Relaxed structures: Ta2NbSi6

Biaxial strain was applied to Ta2NbSi6 in the (001) plane. Positive strain is tensile. Indices refer to the conventional cell of the ordered crystal (C222). On the hexagonal axes of the simpler crystal in which Nb and Ta aren't told apart, (001) is of the type {0001}. The atoms and the rest of the lattice relaxed, so that the only stress is the imposed one.

Ta2NbSi6 (C222), -0.5% biaxial strain in the (001) plane, relaxed in PBE (VASP):
{"group": "C222", "cell": {"a": 4.783, "b": 8.288, "c": 6.611}, "sites": [["Nb", "2c", 0, 0.5, 0.5], ["Si", "4h", 0, 0.1593, 0.5], ["Si", "8l", 0.2391, 0.0791, 0.1672], ["Ta", "4k", 0.25, 0.25, 0.8345]]}

Ta2NbSi6 (C222), -1% biaxial strain in the (001) plane, relaxed in PBE (VASP):
{"group": "C222", "cell": {"a": 4.759, "b": 8.246, "c": 6.623}, "sites": [["Nb", "2c", 0, 0.5, 0.5], ["Si", "4h", 0, 0.1594, 0.5], ["Si", "8l", 0.2393, 0.0792, 0.1673], ["Ta", "4k", 0.25, 0.25, 0.8345]]}

Ta2NbSi6 (C222), -1.5% biaxial strain in the (001) plane, relaxed in PBE (VASP):
{"group": "C222", "cell": {"a": 4.735, "b": 8.205, "c": 6.635}, "sites": [["Nb", "2c", 0, 0.5, 0.5], ["Si", "4h", 0, 0.1596, 0.5], ["Si", "8l", 0.2395, 0.0792, 0.1673], ["Ta", "4k", 0.25, 0.25, 0.8345]]}

Ta2NbSi6 (C222), -1.5% biaxial strain in the (001) plane, other dimensions held, relaxed in PBE (VASP):
{"group": "C222", "cell": {"a": 4.735, "b": 8.205, "c": 6.599}, "sites": [["Nb", "2c", 0, 0.5, 0.5], ["Si", "4h", 0, 0.1594, 0.5], ["Si", "8l", 0.2393, 0.0792, 0.1673], ["Ta", "4k", 0.25, 0.25, 0.8344]]}
